Relaxed structures from a DFT study of GaN (P63mc) with Zn on 2.08% of the Ga sites (9.2×10²⁰ cm⁻³); periodic array of neutral dopants, at the undoped r2SCAN lattice

They can include metastable forms, forms that only their symmetry keeps from distorting, and reference structures, such as a clean host or a free molecule. Many lattices were held, and may come from another functional.

A doped cell (47 Ga, 48 N and 1 Zn atoms), relaxed in r2SCAN on the undoped crystal's lattice:
96
Lattice="0 0 10.3689 0 11.0292 0 -9.5516 5.5146 0" pbc="T T T"
Ga -3.185 1.839 -0.001
Ga -7.959 4.594 -0.001
Ga -4.776 4.595 0
Ga -1.593 4.596 -0.001
Ga -6.366 7.353 -0.001
Ga -3.184 7.353 0
Ga 0 7.353 0
Ga -7.959 10.111 -0.001
Ga -4.776 10.11 0
Ga -1.592 10.109 -0.001
Ga -6.368 12.867 0
N -3.187 1.841 1.949
N 0 1.838 1.948
N -1.596 4.597 1.949
N -6.365 7.356 1.949
N -7.955 10.111 1.949
N -1.591 10.106 1.949
N -7.961 15.621 1.949
N -4.777 4.596 1.954
N -3.184 7.353 1.953
N 0 7.351 1.954
N -4.774 10.111 1.954
N -6.368 12.867 1.953
Ga -1.592 0.919 2.6
Ga -6.37 3.677 2.594
Ga -3.184 3.676 2.593
Ga 0 3.677 2.6
Ga -7.96 6.434 2.6
Ga -4.778 6.435 2.594
Ga -1.593 6.431 2.594
Ga -6.368 9.191 2.593
Ga -3.182 9.192 2.594
Ga 0 9.191 2.593
Ga -7.959 11.946 2.594
Ga -4.774 11.95 2.594
N -3.184 3.677 4.546
N 0 3.733 4.523
N -7.911 6.406 4.523
N -4.768 6.434 4.547
N -1.596 6.441 4.547
N -6.368 9.191 4.546
N -3.188 9.184 4.547
N 0 9.191 4.546
N -4.784 11.948 4.547
N -1.641 11.92 4.523
N -7.956 11.955 4.547
N -6.364 14.699 4.547
Ga -3.175 1.832 5.182
Zn 0 1.838 5.194
Ga -7.959 4.606 5.182
Ga -4.775 4.595 5.183
Ga -1.582 4.591 5.182
Ga -6.377 7.347 5.182
Ga -3.184 7.353 5.189
Ga 0 7.354 5.183
Ga -7.97 10.105 5.182
Ga -4.776 10.11 5.183
Ga -1.593 10.121 5.182
Ga -6.368 12.867 5.189
N -7.958 4.595 7.138
N -4.775 4.595 7.137
N -1.591 4.597 7.138
N -6.367 7.352 7.138
N -3.184 7.353 7.141
N 0 7.354 7.137
N -7.96 10.112 7.138
N -4.776 10.11 7.137
N -1.593 10.11 7.138
N -6.368 12.867 7.141
N -3.185 12.866 7.138
N 0 1.838 7.2
Ga -1.583 0.924 7.777
Ga -6.368 3.678 7.776
Ga -3.181 3.675 7.773
Ga 0 3.666 7.777
Ga -7.969 6.439 7.777
Ga -4.778 6.433 7.776
Ga -1.591 6.432 7.776
Ga -6.371 9.189 7.773
Ga -3.183 9.193 7.776
Ga 0 9.194 7.773
Ga -7.961 11.947 7.776
Ga -4.774 11.948 7.776
N -6.366 3.675 9.729
N -3.185 3.677 9.728
N 0 3.684 9.738
N -7.953 6.43 9.738
N -4.774 6.433 9.729
N -1.592 6.436 9.729
N -6.367 9.192 9.728
N -3.185 9.19 9.729
N 0 9.19 9.728
N -4.778 11.948 9.729
N -1.598 11.945 9.738
N -7.959 11.95 9.729
Ga 0 1.838 10.364
